Relaxed structures: CdZnSe2

In CdZnSe2, every Se atom was replaced by S or Te. Each began in the structure of CdZnSe2, and the atoms and the lattice relaxed within its symmetry.

CdZnSe2 (P-4m2), relaxed in LDA (SIESTA):
{"group": "P-4m2", "cell": {"a": 4.111, "c": 5.856}, "sites": [["Cd", "1a", 0, 0, 0], ["Se", "2g", 0, 0.5, 0.272], ["Zn", "1c", 0.5, 0.5, 0.5]]}

CdZnTe2 (P-4m2), relaxed in MS2 (VASP):
{"group": "P-4m2", "cell": {"a": 4.446, "c": 6.314}, "sites": [["Cd", "1a", 0, 0, 0], ["Te", "2g", 0, 0.5, 0.2707], ["Zn", "1c", 0.5, 0.5, 0.5]]}

CdZnS2 (P-4m2), held on the lattice of CdZnSe2, relaxed in MS2 (VASP):
{"group": "P-4m2", "cell": {"a": 4.13, "c": 5.983}, "sites": [["Cd", "1a", 0, 0, 0], ["S", "2g", 0, 0.5, 0.2746], ["Zn", "1c", 0.5, 0.5, 0.5]]}

CdZnS2 (P-4m2), held on the lattice of CdZnSe2, relaxed in LDA (SIESTA):
{"group": "P-4m2", "cell": {"a": 4.11, "c": 5.857}, "sites": [["Cd", "1a", 0, 0, 0], ["S", "2g", 0, 0.5, 0.2723], ["Zn", "1c", 0.5, 0.5, 0.5]]}
